Relaxed structures: NaBiSeTe

Films of NaBiSeTe with (11-20) faces were cut to different thicknesses. Each has the bulk's composition, and bare surfaces. The in-plane lattice was held at the bulk's, and all atoms relaxed.

NaBiSeTe (R3m), relaxed in PBE (GPAW):
{"group": "R3m", "cell": {"a": 4.362, "c": 22.201}, "sites": [["Bi", "3a", 0, 0, 0.994], ["Na", "3a", 0, 0, 0.5092], ["Se", "3a", 0, 0, 0.2526], ["Te", "3a", 0, 0, 0.7442]]}

The (11-20) surface of NaBiSeTe (R3m), 4.4 Å film, relaxed in PBE (GPAW):
8
Lattice="7.8166 0.0016 0 -2.4355 7.1517 0 0 0 15.1831" pbc="T T F"
Te 1.218 1.689 6.348
Se 4.138 5.465 6.685
Bi 6.526 3.636 6.84
Na 1.57 7.093 6.869
Bi 7.744 0.06 8.343
Na 2.788 3.517 8.314
Se 5.356 1.889 8.498
Te 0.001 5.265 8.836

The (11-20) surface of NaBiSeTe (R3m), 6.5 Å film, relaxed in PBE (GPAW):
12
Lattice="7.8166 0.0016 0 -2.4355 7.1517 0 0 0 17.3661" pbc="T T F"
Te 1.384 1.664 6.397
Na 4.059 0.057 6.557
Bi 6.198 3.733 6.648
Se 4.068 5.238 6.617
Bi 0.216 0.215 8.683
Se 5.445 1.906 8.683
Na 2.75 3.41 8.683
Te 0.02 5.277 8.683
Bi 6.198 3.733 10.718
Se 4.068 5.238 10.749
Na 4.059 0.057 10.809
Te 1.384 1.664 10.969

The (11-20) surface of NaBiSeTe (R3m), 8.7 Å film, relaxed in PBE (GPAW):
16
Lattice="7.8166 0.0016 0 -2.4355 7.1517 0 0 0 19.5492" pbc="T T F"
Te 1.181 1.699 6.257
Se 4.13 5.398 6.535
Na 4.083 0.006 6.63
Bi 6.482 3.595 6.749
Bi 7.735 0.006 8.298
Na 2.779 3.516 8.26
Se 5.338 1.886 8.504
Te 0.047 5.357 8.632
Te 1.265 1.781 10.917
Se 4.121 5.461 11.045
Bi 6.518 3.582 11.251
Na 1.561 7.092 11.289
Bi 7.7 0.019 12.8
Na 2.865 3.582 12.919
Se 5.348 1.822 13.014
Te -0.036 5.275 13.292
